SrCoPdGa (P21/m)

SrCoPdGa was modelled from SrPd2In (Pmmn) by replacing In by Ga, then making a 2 + 2 superlattice of Pd and Co (100) planes (on the ordered crystal's own axes).

Method
r2SCAN: meta-GGA DFT (VASP), gave the structure
PBEsol: plane-wave DFT (VASP), relaxed for itself
MACE-MPA-0: machine-learned potential, relaxed for itself

Computing times, on virtual CPUs of a shared Intel Xeon server
Method | k-points | One run
r2SCAN (VASP) | 6×5×4 | not given
PBEsol (VASP) | 6×5×4 | not given
MACE-MPA-0 | n/a | under 1 s on 1 CPU
PBEsol+DMFT (w2dynamics) | 6×6×4 | 15 min on 16 CPUs
One run is the wall time to compute the 16-atom cell from scratch, at fixed geometry with those k-points, plus any analysis of its bands, orbitals and charges, which differs between methods. DMFT's k-points and times are for primitive cells, which can have fewer atoms, and one run covers its bands and all the iterations of its loop.

r2SCAN tends to overstate a metal's moments. The density of states is a broadened average over interpolated bands, and can be 20% or more from the value at the Fermi level itself. Bulk SrCoPdGa (2 + 2 superlattice) was computed with parallel spins. At its relaxed geometry under PBEsol, one antiparallel start ends about 120 meV per magnetic atom higher, and no other order was tried. That test may not hold for r2SCAN, which finds much larger moments.

Structure
Monoclinic, P21/m (No. 11), with a = 5.878 Å, b = 6.851 Å, c = 8.518 Å, β = 90.2°
Sr 2e (0.097, 1/4, 0.630), 2e (0.143, 1/4, 0.122)
Co 4f (0.567, 0.079, 0.615)
Pd 4f (0.633, 0.049, 0.130)
Ga 2e (0.649, 1/4, 0.375), 2e (0.375, 3/4, 0.127)

Properties
Property | r2SCAN | PBEsol | MACE-MPA-0
Formation energy (eV/atom) | −0.407 | −0.359 | −0.395
Spin moment per atom (μB) | 0.39 | 0.24 | n/a
Volume per atom (Å³) | 21.44 | 20.33 | 21.72
Bulk modulus (GPa) | n/a | n/a | 40
Density of states within 0.4 eV of E_F (states/eV per atom) | 0.51 | 0.71 | n/a

It has no band gap in r2SCAN. Dynamical mean-field theory (PBEsol+DMFT in w2dynamics; U = 7.3 eV and J = 0.88 eV on Co d) describes the paramagnet at 600 K. Such results depend on U and J. The paramagnet is a metal whose quasiparticles are damped, so its mass enhancement is rough. It has a mass enhancement of 2.5 and unscreened d moments of up to 0.9 μB.

Stability
At 0 K, MACE-MPA-0 finds no imaginary vibration in a supercell of 64 atoms.